Computed properties of Pt2Pd2GeNi (Pmmm)

This crystal was modelled from Pt2Pd2GeSi (Pmmm; itself made from Pt2Si by substitution) by replacing Si by Ni.

How was it computed?
We optimised the atoms and lattice with plane-wave PBEsol in VASP, keeping the symmetry. For comparison we relaxed it with the machine-learned potential SevenNet-l3i5.

Computing times, on virtual CPUs of a shared server
Method | k-points | One run
PBEsol (VASP) | 9×9×6 | 5.1 min on 2 CPUs
SevenNet-l3i5 | n/a | under 1 s on 1 CPU
One run is the wall time to compute the 6-atom cell from scratch, at fixed geometry with those k-points, plus any analysis of its bands, orbitals and charges, which differs between methods.

The density of states is a broadened average over interpolated bands, and can be 20% or more from the value at the Fermi level itself. Bulk Pt2Pd2GeNi was computed with parallel spins. At its relaxed geometry under PBEsol, one antiparallel start ends within 15 meV per magnetic atom, so the true order is left open.

Where are the atoms?
data_Pt2Pd2GeNi
_symmetry_space_group_name_H-M 'Pmmm'
_symmetry_Int_Tables_number 47
_cell_length_a 4.074
_cell_length_b 4.08
_cell_length_c 5.646
_cell_angle_alpha 90
_cell_angle_beta 90
_cell_angle_gamma 90
loop_
_atom_site_label
_atom_site_fract_x
_atom_site_fract_y
_atom_site_fract_z
Ni1 0 0 0
Ge1 0.5 0.5 0.5
Pd1 0.5 0 0.2508
Pt1 0 0.5 0.247

What does the calculation predict?
Property | PBEsol | SevenNet-l3i5
Formation energy (eV/atom) | −0.103 | −0.120
Spin moment per atom (μB) | 0.17 | n/a
Volume per atom (Å³) | 15.64 | 16.60
Bulk modulus (GPa) | n/a | 159
Density of states at E_F (states/eV per atom) | 0.88 | n/a

It has no band gap in PBEsol, and the states at the Fermi level are mainly Ni d, Pt d and Pd d.

What is known of its stability?
At 0 K, SevenNet-l3i5 finds no imaginary vibration in a supercell of 48 atoms.